Relaxed structures: Al5P4As

Films of Al5P4As with (010) faces were cut to different thicknesses. Each has the bulk's composition, and bare surfaces. Indices refer to the conventional cell of the ordered crystal (Cm). On the cubic axes of the simpler crystal in which P and As aren't told apart, (010) is of the type {110}. The in-plane lattice was held at the bulk's, and all atoms relaxed.

The (010) surface of Al5P4As (Cm), 3.9 Å film, relaxed in HSE06:
20
Lattice="11.7036 -0.0032 0 -2.6028 9.1913 0 0 0 14.9486" pbc="T T F"
As -1.085 8.661 6.145
P 9.283 4.956 6.342
P 7.993 1.292 6.388
P 2.847 3.167 6.354
P 4.126 6.817 6.39
Al 3.062 1.013 7.193
Al 9.518 2.826 7.238
Al -0.872 6.477 7.17
Al 4.341 4.684 7.28
Al 5.641 8.346 7.258
Al 11.494 0.086 7.668
Al 1.091 3.752 7.691
Al 2.365 7.423 7.711
Al 6.281 1.88 7.779
Al 7.612 5.607 7.755
P 4.733 0.361 8.606
P -0.425 2.223 8.559
P 0.84 5.89 8.561
P 7.397 7.761 8.595
As 6.068 4.064 8.803

The (010) surface of Al5P4As (Cm), 3.9 Å film, relaxed in PBEsol:
20
Lattice="11.685 0 0 -2.5962 9.183 0 0 0 14.9486" pbc="T T F"
As -1.069 8.65 6.133
P 2.851 3.162 6.341
P 9.279 4.952 6.321
P 7.988 1.29 6.366
P 4.126 6.81 6.374
Al 3.049 1.015 7.219
Al -0.876 6.475 7.193
Al 9.494 2.829 7.255
Al 4.328 4.684 7.302
Al 5.626 8.344 7.276
Al 11.469 0.092 7.647
Al 1.082 3.752 7.673
Al 7.593 5.607 7.73
Al 2.354 7.421 7.693
Al 6.264 1.883 7.756
P 4.735 0.36 8.627
P -0.419 2.218 8.575
P 0.847 5.882 8.582
P 7.395 7.753 8.608
As 6.071 4.059 8.816

The (010) surface of Al5P4As (Cm), 3.9 Å film, relaxed in r2SCAN:
20
Lattice="11.7034 -0.0011 0 -2.6011 9.1947 0 0 0 14.9486" pbc="T T F"
As -1.084 8.665 6.156
P 9.284 4.96 6.346
P 7.993 1.295 6.391
P 2.846 3.167 6.358
P 4.126 6.821 6.393
Al 3.062 1.013 7.19
Al 9.519 2.829 7.233
Al -0.87 6.48 7.167
Al 4.342 4.686 7.275
Al 5.643 8.351 7.253
Al 11.494 0.088 7.674
Al 1.092 3.754 7.695
Al 2.367 7.427 7.715
Al 6.282 1.882 7.782
Al 7.613 5.61 7.758
P 4.733 0.363 8.603
P -0.425 2.225 8.555
P 0.841 5.893 8.558
P 7.397 7.764 8.59
As 6.068 4.067 8.792

The (010) surface of Al5P4As (Cm), 5.8 Å film, relaxed in HSE06:
30
Lattice="11.7036 -0.0032 0 -2.6028 9.1913 0 0 0 16.8972" pbc="T T F"
As -1.32 8.736 6.226
P 7.833 1.346 6.345
P 2.583 3.232 6.342
P 9.133 5.024 6.342
P 3.886 6.924 6.346
Al 4.299 4.701 6.847
Al 3.08 1.027 6.861
Al 9.556 2.807 6.878
Al -0.826 6.459 6.858
Al 5.66 8.323 6.876
P 4.718 0.406 8.449
Al 6.733 1.704 8.449
P -0.481 2.238 8.449
Al 1.494 3.604 8.449
As 6.032 4.073 8.449
Al 8.07 5.46 8.449
P 0.827 5.905 8.449
Al 2.785 7.296 8.449
P 7.33 7.744 8.449
Al -2.416 9.128 8.449
Al 3.08 1.027 10.036
Al 9.556 2.807 10.019
Al 4.299 4.701 10.05
Al -0.826 6.459 10.039
Al 5.66 8.323 10.021
P 7.833 1.346 10.552
P 2.583 3.232 10.556
P 9.133 5.024 10.556
P 3.886 6.924 10.551
As -1.32 8.736 10.672

The (010) surface of Al5P4As (Cm), 5.8 Å film, relaxed in PBEsol:
30
Lattice="11.685 0 0 -2.5962 9.183 0 0 0 16.8972" pbc="T T F"
As -1.325 8.732 6.213
P 7.812 1.349 6.33
P 2.568 3.233 6.327
P 9.11 5.026 6.326
P 3.871 6.925 6.332
Al 3.069 1.03 6.876
Al 9.535 2.81 6.893
Al 4.285 4.701 6.864
Al -0.829 6.456 6.873
Al 5.649 8.319 6.891
P 4.723 0.402 8.449
Al 6.743 1.695 8.449
P -0.467 2.231 8.449
Al 1.51 3.595 8.449
As 6.036 4.066 8.449
Al 8.08 5.452 8.449
P 0.84 5.895 8.449
Al 2.8 7.284 8.449
P 7.335 7.735 8.449
Al -2.39 9.114 8.449
Al 3.069 1.03 10.022
Al 9.535 2.81 10.005
Al 4.285 4.701 10.033
Al -0.829 6.456 10.024
Al 5.649 8.319 10.006
P 7.812 1.349 10.567
P 2.568 3.233 10.57
P 9.11 5.026 10.571
P 3.871 6.925 10.566
As -1.325 8.732 10.684

The (010) surface of Al5P4As (Cm), 5.8 Å film, relaxed in r2SCAN:
30
Lattice="11.7034 -0.0011 0 -2.6011 9.1947 0 0 0 16.8972" pbc="T T F"
As -1.316 8.739 6.229
P 7.834 1.348 6.346
P 2.586 3.232 6.343
P 9.135 5.027 6.342
P 3.889 6.926 6.347
Al 4.302 4.703 6.841
Al 3.08 1.027 6.855
Al 9.557 2.81 6.872
Al -0.825 6.462 6.852
Al 5.662 8.328 6.87
P 4.716 0.408 8.449
Al 6.73 1.71 8.449
P -0.483 2.24 8.449
Al 1.492 3.608 8.449
As 6.029 4.078 8.449
Al 8.067 5.463 8.449
P 0.825 5.91 8.449
Al 2.784 7.299 8.449
P 7.328 7.749 8.449
Al -2.417 9.133 8.449
Al 3.08 1.027 10.043
Al 9.557 2.81 10.025
Al -0.825 6.462 10.046
Al 5.662 8.328 10.027
Al 4.302 4.703 10.056
P 7.834 1.348 10.551
P 2.586 3.232 10.555
P 9.135 5.027 10.555
P 3.889 6.926 10.551
As -1.316 8.739 10.668

The (010) surface of Al5P4As (Cm), 7.8 Å film, relaxed in HSE06:
40
Lattice="11.7036 -0.0032 0 -2.6028 9.1913 0 0 0 18.8459" pbc="T T F"
As -1.312 8.734 6.192
P 7.835 1.352 6.329
P 2.581 3.224 6.339
P 9.129 5.035 6.335
P 3.873 6.921 6.329
Al 4.245 4.718 6.945
Al 3.024 1.036 6.972
Al 9.495 2.839 6.991
Al -0.881 6.485 6.973
Al 5.592 8.344 6.974
Al 6.653 1.736 8.326
Al 1.424 3.624 8.349
Al 7.982 5.501 8.336
Al 2.712 7.308 8.343
Al -2.514 9.167 8.296
P 4.68 0.413 8.496
P -0.537 2.267 8.505
As 5.977 4.092 8.493
P 0.78 5.914 8.509
P 7.267 7.77 8.489
P 7.933 1.317 10.337
P 9.231 5.007 10.35
P 4.013 6.861 10.341
P 2.716 3.176 10.356
As -1.176 8.69 10.353
Al 3.432 0.907 10.51
Al 9.865 2.711 10.503
Al 4.639 4.57 10.55
Al -0.5 6.333 10.519
Al 5.975 8.218 10.497
Al 11.398 0.12 11.901
Al 6.272 1.888 11.873
Al 1.042 3.75 11.872
Al 7.574 5.63 11.873
Al 2.341 7.436 11.855
P 4.578 0.441 12.511
P 11.026 2.324 12.517
P 0.682 5.949 12.516
P 7.131 7.818 12.507
As 5.841 4.137 12.654

The (010) surface of Al5P4As (Cm), 7.8 Å film, relaxed in PBEsol:
40
Lattice="11.685 0 0 -2.5962 9.183 0 0 0 18.8459" pbc="T T F"
As -1.315 8.728 6.181
P 7.818 1.355 6.314
P 2.57 3.223 6.325
P 9.11 5.036 6.321
P 3.86 6.92 6.316
Al 3.007 1.038 6.998
Al 9.47 2.843 7.015
Al 4.228 4.72 6.97
Al -0.888 6.485 6.998
Al 5.575 8.342 6.998
Al 6.652 1.732 8.322
Al 1.432 3.618 8.347
Al 7.981 5.496 8.333
Al 2.718 7.3 8.341
Al -2.499 9.156 8.294
P 4.681 0.411 8.504
P -0.527 2.262 8.514
As 5.978 4.087 8.5
P 0.789 5.906 8.518
P 7.266 7.763 8.497
P 7.929 1.314 10.328
P 2.721 3.172 10.349
P 9.226 5.003 10.342
P 4.018 6.853 10.332
As -1.163 8.679 10.346
Al 3.437 0.905 10.513
Al 9.858 2.709 10.505
Al -0.488 6.323 10.524
Al 5.976 8.21 10.498
Al 4.642 4.565 10.552
Al 6.253 1.893 11.847
Al 1.031 3.75 11.848
Al 7.551 5.63 11.848
Al 2.33 7.435 11.831
Al 11.369 0.128 11.876
P 4.565 0.445 12.525
P 11 2.329 12.53
P 0.678 5.946 12.532
P 7.114 7.815 12.52
As 5.826 4.137 12.665

The (010) surface of Al5P4As (Cm), 7.8 Å film, relaxed in r2SCAN:
40
Lattice="11.7034 -0.0011 0 -2.6011 9.1947 0 0 0 18.8459" pbc="T T F"
As -1.31 8.737 6.199
P 7.836 1.354 6.332
P 2.582 3.226 6.341
P 9.13 5.038 6.337
P 3.876 6.924 6.332
Al 4.25 4.719 6.933
Al 3.027 1.035 6.959
Al 9.5 2.84 6.978
Al -0.877 6.487 6.96
Al 5.597 8.348 6.962
Al 6.65 1.74 8.327
Al 7.979 5.503 8.336
Al 2.712 7.313 8.343
Al -2.513 9.17 8.301
Al 1.423 3.627 8.35
P 4.677 0.416 8.491
P -0.538 2.268 8.5
As 5.975 4.096 8.485
P 0.778 5.919 8.503
P 7.266 7.775 8.484
P 7.93 1.321 10.342
P 4.013 6.865 10.346
P 2.715 3.178 10.362
P 9.229 5.012 10.355
As -1.177 8.694 10.361
Al 3.428 0.907 10.509
Al 9.864 2.715 10.502
Al 4.639 4.573 10.545
Al -0.502 6.338 10.519
Al 5.974 8.224 10.496
Al 11.403 0.121 11.913
Al 6.276 1.889 11.886
Al 1.046 3.751 11.884
Al 7.578 5.632 11.886
Al 2.347 7.438 11.868
P 4.579 0.441 12.509
P 11.028 2.326 12.514
P 0.683 5.952 12.514
P 7.134 7.822 12.505
As 5.842 4.139 12.647
